Relaxed structures: W2MoAl3N6

In W2MoAl3N6, one Mo atom in 4 was replaced by Ru or In. All runs used one cell of 48 atoms, in which the atoms and the lattice relaxed.

Ru substituting for Mo in W2MoAl3N6 (P3m1), 1 in 4, spin-polarized, relaxed in r2SCAN:
{"group": "P3m1", "cell": {"a": 6.028, "c": 16.962}, "sites": [["Al", "1a", 0, 0, 0.7806], ["Al", "1c", "2/3", "1/3", 0.2993], ["Al", "1c", "2/3", "1/3", 0.6353], ["Al", "3d", 0.1665, 0.333, 0.2945], ["Al", "3d", 0.1672, 0.3344, 0.632], ["Al", "3d", 0.5012, 0.0025, 0.7828], ["Mo", "3d", 0.1757, 0.3515, 0.94], ["N", "1a", 0, 0, 0.3309], ["N", "1a", 0, 0, 0.6703], ["N", "1a", 0, 0, 0.9969], ["N", "1c", "2/3", "1/3", 0.1857], ["N", "1c", "2/3", "1/3", 0.5262], ["N", "1c", "2/3", "1/3", 0.8198], ["N", "3d", 0.0014, 0.5007, 0.6717], ["N", "3d", 0.0034, 0.5017, 0.3304], ["N", "3d", 0.0131, 0.5066, 0.0042], ["N", "3d", 0.1654, 0.3309, 0.1831], ["N", "3d", 0.1662, 0.3323, 0.8193], ["N", "3d", 0.1669, 0.3337, 0.5209], ["Ru", "1c", "2/3", "1/3", 0.948], ["W", "1a", 0, 0, 0.1107], ["W", "1a", 0, 0, 0.4526], ["W", "3d", 0.5007, 0.0013, 0.1172], ["W", "3d", 0.5069, 0.0138, 0.4518]]}

Ru substituting for Mo in W2MoAl3N6 (P3m1), 1 in 4, spin-polarized, relaxed in PBEsol:
{"group": "P3m1", "cell": {"a": 6.007, "c": 16.953}, "sites": [["Al", "1a", 0, 0, 0.7811], ["Al", "1c", "2/3", "1/3", 0.2982], ["Al", "1c", "2/3", "1/3", 0.6346], ["Al", "3d", 0.1662, 0.3324, 0.2948], ["Al", "3d", 0.1671, 0.3342, 0.6316], ["Al", "3d", 0.501, 0.0021, 0.7831], ["Mo", "3d", 0.1721, 0.3442, 0.9405], ["N", "1a", 0, 0, 0.331], ["N", "1a", 0, 0, 0.6705], ["N", "1a", 0, 0, 0.9987], ["N", "1c", "2/3", "1/3", 0.1844], ["N", "1c", "2/3", "1/3", 0.5252], ["N", "1c", "2/3", "1/3", 0.8212], ["N", "3d", 0.0013, 0.5007, 0.6719], ["N", "3d", 0.003, 0.5015, 0.3311], ["N", "3d", 0.0118, 0.5059, 0.0033], ["N", "3d", 0.1659, 0.3317, 0.1826], ["N", "3d", 0.1662, 0.3324, 0.8204], ["N", "3d", 0.1673, 0.3347, 0.5202], ["Ru", "1c", "2/3", "1/3", 0.9471], ["W", "1a", 0, 0, 0.1124], ["W", "1a", 0, 0, 0.4529], ["W", "3d", 0.5005, 0.0011, 0.1164], ["W", "3d", 0.5058, 0.0116, 0.4515]]}

In substituting for Mo in W2MoAl3N6 (P3m1), 1 in 4, spin-polarized, relaxed in r2SCAN:
{"group": "P3m1", "cell": {"a": 6.044, "c": 17.084}, "sites": [["Al", "1a", 0, 0, 0.7827], ["Al", "1c", "2/3", "1/3", 0.2976], ["Al", "1c", "2/3", "1/3", 0.6355], ["Al", "3d", 0.0069, 0.5034, 0.7786], ["Al", "3d", 0.1663, 0.3327, 0.6303], ["Al", "3d", 0.1665, 0.3331, 0.2963], ["In", "1c", "2/3", "1/3", 0.9277], ["Mo", "3d", 0.1655, 0.331, 0.9445], ["N", "1a", 0, 0, 0.0058], ["N", "1a", 0, 0, 0.3326], ["N", "1a", 0, 0, 0.6705], ["N", "1c", "2/3", "1/3", 0.1861], ["N", "1c", "2/3", "1/3", 0.5264], ["N", "1c", "2/3", "1/3", 0.8044], ["N", "3d", 0.0018, 0.5009, 0.332], ["N", "3d", 0.0046, 0.5023, 0.6688], ["N", "3d", 0.0103, 0.5052, 0.006], ["N", "3d", 0.165, 0.33, 0.1863], ["N", "3d", 0.1665, 0.3329, 0.5199], ["N", "3d", 0.1673, 0.3345, 0.82], ["W", "1a", 0, 0, 0.1179], ["W", "1a", 0, 0, 0.4529], ["W", "3d", 0.0041, 0.5021, 0.1186], ["W", "3d", 0.5079, 0.0157, 0.452]]}

In substituting for Mo in W2MoAl3N6 (P3m1), 1 in 4, spin-polarized, relaxed in PBEsol:
{"group": "P3m1", "cell": {"a": 6.034, "c": 17.051}, "sites": [["Al", "1a", 0, 0, 0.7838], ["Al", "1c", "2/3", "1/3", 0.2966], ["Al", "1c", "2/3", "1/3", 0.6358], ["Al", "3d", 0.0085, 0.5043, 0.779], ["Al", "3d", 0.1662, 0.3323, 0.6298], ["Al", "3d", 0.1663, 0.3326, 0.2964], ["In", "1c", "2/3", "1/3", 0.9257], ["Mo", "3d", 0.1651, 0.3302, 0.946], ["N", "1a", 0, 0, 0.0058], ["N", "1a", 0, 0, 0.3333], ["N", "1a", 0, 0, 0.6708], ["N", "1c", "2/3", "1/3", 0.1848], ["N", "1c", "2/3", "1/3", 0.5263], ["N", "1c", "2/3", "1/3", 0.8031], ["N", "3d", 0.0015, 0.5007, 0.333], ["N", "3d", 0.0055, 0.5028, 0.6687], ["N", "3d", 0.0076, 0.5038, 0.0047], ["N", "3d", 0.1652, 0.3304, 0.1859], ["N", "3d", 0.167, 0.3339, 0.5187], ["N", "3d", 0.1674, 0.3347, 0.8218], ["W", "1a", 0, 0, 0.1182], ["W", "1a", 0, 0, 0.4536], ["W", "3d", 0.0054, 0.5027, 0.1178], ["W", "3d", 0.5078, 0.0157, 0.4521]]}
